Relaxed structures: Y6AuAg5

In Y6AuAg5, one Y atom in 12 (14-fold site) was replaced by Ca or La. All runs used one cell of 24 atoms, in which the atoms and the lattice relaxed.

Y6AuAg5 (P2/m), relaxed in HSE12:
{"group": "P2/m", "cell": {"a": 5.134, "b": 7.292, "c": 8.12, "beta": 108.38}, "sites": [["Ag", "1d", 0.5, 0, 0], ["Ag", "2m", 0.1659, 0, 0.3321], ["Ag", "2n", 0.1706, 0.5, 0.341], ["Au", "1e", 0.5, 0.5, 0], ["Y", "2i", 0, 0.2541, 0], ["Y", "4o", 0.3351, 0.2513, 0.6703]]}

Ca substituting for Y (14-fold site) in Y6AuAg5 (P2/m), 1 in 12, relaxed in r2SCAN:
24
Lattice="-2.5657 7.6915 0 5.1177 -0.0046 7.2394 5.1177 -0.0046 -7.2394" pbc="T T T"
Ca 5.118 -0.005 -5.42
Ag 5.11 2.688 -3.6
Ag 2.56 4.995 -3.6
Y 5.118 -0.005 -1.904
Y 2.558 2.533 -1.804
Y 7.673 2.527 -1.83
Y 5.112 5.149 -1.804
Y -0.004 5.155 -1.83
Ag 7.586 -0.003 -0.046
Ag 5.125 2.533 0.007
Ag -0.011 2.639 -0.025
Ag 7.68 5.044 -0.025
Ag 2.544 5.149 0.007
Ag 0.084 7.685 -0.046
Y 5.118 -0.005 1.843
Y 2.539 2.529 1.817
Y 7.694 2.498 1.822
Y -0.024 5.185 1.822
Y 5.131 5.153 1.817
Ag 5.121 2.617 3.607
Ag 2.549 5.066 3.607
Au 7.574 -0.005 3.685
Au 0.096 7.687 3.685
Y 5.118 -0.005 5.453

Ca substituting for Y (14-fold site) in Y6AuAg5 (P2/m), 1 in 12, relaxed in PBEsol:
24
Lattice="-2.5399 7.6041 0 5.0578 -0.0073 7.1652 5.0578 -0.0073 -7.1652" pbc="T T T"
Ca 5.058 -0.007 -5.367
Ag 5.048 2.656 -3.565
Ag 2.528 4.933 -3.565
Y 5.058 -0.007 -1.891
Y 2.527 2.506 -1.781
Y 7.583 2.497 -1.814
Y -0.007 5.093 -1.814
Y 5.049 5.083 -1.781
Ag 7.489 -0.007 -0.05
Ag 5.067 2.5 0.009
Ag -0.012 2.619 -0.023
Ag 7.588 4.971 -0.023
Ag 2.508 5.089 0.009
Ag 0.087 7.596 -0.05
Y 5.058 -0.007 1.823
Y 2.507 2.499 1.798
Y 7.604 2.462 1.802
Y -0.029 5.127 1.802
Y 5.069 5.091 1.798
Au 7.48 -0.008 3.649
Ag 5.063 2.574 3.569
Ag 2.513 5.015 3.569
Au 0.096 7.598 3.649
Y 5.058 -0.007 5.41

Ca substituting for Y (14-fold site) in Y6AuAg5 (P2/m), 1 in 12, relaxed in HSE12:
24
Lattice="-2.5863 7.7313 0 5.1555 -0.0057 7.2767 5.1555 -0.0057 -7.2767" pbc="T T T"
Ca 5.155 -0.006 -5.445
Ag 5.147 2.684 -3.616
Ag 2.578 5.036 -3.616
Y 5.155 -0.006 -1.899
Y 2.577 2.547 -1.819
Y 7.729 2.541 -1.842
Y -0.004 5.179 -1.842
Y 5.148 5.173 -1.819
Ag 7.649 -0.003 -0.051
Ag 0.076 7.723 -0.051
Ag 5.163 2.547 0.001
Ag -0.01 2.646 -0.026
Ag 7.735 5.074 -0.026
Ag 2.562 5.173 0.001
Y 2.567 2.548 1.831
Y 7.74 2.518 1.833
Y -0.015 5.202 1.833
Y 5.157 5.172 1.831
Y 5.155 -0.006 1.851
Ag 5.16 2.609 3.632
Ag 2.565 5.111 3.632
Au 7.625 -0.005 3.711
Au 0.1 7.725 3.711
Y 5.155 -0.006 5.461

Ca substituting for Y (14-fold site) in Y6AuAg5 (P2/m), 1 in 12, relaxed in HSE06:
24
Lattice="-2.5847 7.7305 0 5.1503 -0.0064 7.2764 5.1503 -0.0064 -7.2764" pbc="T T T"
Ca 5.15 -0.006 -5.445
Ag 5.141 2.687 -3.616
Ag 2.575 5.03 -3.616
Y 5.15 -0.006 -1.902
Y 2.574 2.545 -1.818
Y 7.721 2.538 -1.841
Y -0.005 5.18 -1.841
Y 5.142 5.172 -1.818
Ag 7.639 -0.005 -0.049
Ag 5.157 2.547 0.003
Ag -0.011 2.648 -0.027
Ag 7.727 5.07 -0.027
Ag 2.559 5.171 0.003
Ag 0.077 7.723 -0.049
Y 2.562 2.545 1.831
Y 7.734 2.515 1.833
Y -0.018 5.203 1.833
Y 5.154 5.172 1.831
Y 5.15 -0.006 1.852
Ag 5.153 2.614 3.631
Ag 2.562 5.104 3.631
Au 7.618 -0.006 3.709
Au 0.098 7.724 3.709
Y 5.15 -0.006 5.464

La substituting for Y (14-fold site) in Y6AuAg5 (P2/m), 1 in 12, relaxed in r2SCAN:
24
Lattice="-2.5636 7.7115 0 5.122 -0.0017 7.2911 5.122 -0.0017 -7.2911" pbc="T T T"
La 5.122 -0.002 -5.442
Ag 5.103 2.721 -3.6
Ag 2.577 4.987 -3.6
Y 5.122 -0.002 -1.867
Y 7.679 2.528 -1.854
Y 0.002 5.18 -1.854
Y 2.559 2.529 -1.806
Y 5.122 5.179 -1.806
Ag -0.019 2.654 -0.052
Ag 7.699 5.054 -0.052
Ag 7.596 0.012 -0.04
Ag 5.133 2.551 -0.005
Ag 2.548 5.157 -0.005
Ag 0.084 7.696 -0.04
Y 7.667 2.549 1.83
Y 2.573 2.555 1.828
Y 0.013 5.159 1.83
Y 5.108 5.153 1.828
Y 5.122 -0.002 1.855
Ag 5.131 2.637 3.649
Ag 2.549 5.071 3.649
Au 7.595 0.009 3.695
Au 0.085 7.7 3.695
Y 5.122 -0.002 5.453

La substituting for Y (14-fold site) in Y6AuAg5 (P2/m), 1 in 12, relaxed in PBEsol:
24
Lattice="-2.5384 7.6235 0 5.0606 -0.0054 7.2078 5.0606 -0.0054 -7.2078" pbc="T T T"
La 5.061 -0.005 -5.378
Ag 5.038 2.688 -3.561
Ag 2.545 4.925 -3.561
Y 5.061 -0.005 -1.858
Y 2.526 2.502 -1.781
Y 7.584 2.497 -1.836
Y -0.002 5.116 -1.836
Y 5.056 5.111 -1.781
Ag 7.496 0.007 -0.041
Ag 5.073 2.514 -0.001
Ag -0.023 2.634 -0.049
Ag 7.606 4.979 -0.049
Ag 2.51 5.098 -0.001
Ag 0.086 7.606 -0.041
Y 5.061 -0.005 1.832
Y 2.532 2.527 1.806
Y 7.582 2.505 1.808
Y 0.001 5.108 1.808
Y 5.051 5.086 1.806
Ag 5.072 2.59 3.604
Ag 2.511 5.023 3.604
Au 7.495 0.005 3.654
Au 0.088 7.607 3.654
Y 5.061 -0.005 5.409

La substituting for Y (14-fold site) in Y6AuAg5 (P2/m), 1 in 12, relaxed in HSE12:
24
Lattice="-2.5791 7.7472 0 5.1553 -0.001 7.3292 5.1553 -0.001 -7.3292" pbc="T T T"
La 5.155 -0.001 -5.469
Ag 5.142 2.714 -3.622
Ag 2.59 5.031 -3.622
Y 5.155 -0.001 -1.87
Y 7.73 2.543 -1.862
Y 0.002 5.203 -1.862
Y 2.577 2.542 -1.822
Y 5.154 5.203 -1.822
Ag 7.658 0.009 -0.041
Ag 5.163 2.568 -0.005
Ag -0.012 2.655 -0.047
Ag 7.744 5.09 -0.047
Ag 2.568 5.178 -0.005
Ag 0.073 7.737 -0.041
Y 2.596 2.565 1.841
Y 7.713 2.563 1.841
Y 0.019 5.182 1.841
Y 5.136 5.18 1.841
Y 5.155 -0.001 1.865
Au 7.651 0.006 3.714
Ag 5.162 2.636 3.668
Ag 2.569 5.109 3.668
Au 0.081 7.739 3.714
Y 5.155 -0.001 5.473

La substituting for Y (14-fold site) in Y6AuAg5 (P2/m), 1 in 12, relaxed in HSE06:
24
Lattice="-2.5782 7.7464 0 5.151 -0.0018 7.3269 5.151 -0.0018 -7.3269" pbc="T T T"
La 5.151 -0.002 -5.467
Ag 5.136 2.716 -3.621
Ag 2.588 5.027 -3.621
Y 5.151 -0.002 -1.87
Y 7.723 2.54 -1.862
Y 0.001 5.202 -1.862
Y 2.574 2.541 -1.821
Y 5.149 5.202 -1.821
Ag 7.65 0.008 -0.04
Ag 5.159 2.566 -0.004
Ag -0.014 2.656 -0.048
Ag 7.737 5.087 -0.048
Ag 2.565 5.176 -0.004
Ag 0.073 7.735 -0.04
Y 2.591 2.564 1.84
Y 7.707 2.561 1.841
Y 0.016 5.182 1.841
Y 5.133 5.179 1.84
Y 5.151 -0.002 1.865
Au 7.644 0.005 3.713
Ag 5.157 2.639 3.666
Ag 2.566 5.104 3.666
Au 0.079 7.737 3.713
Y 5.151 -0.002 5.472
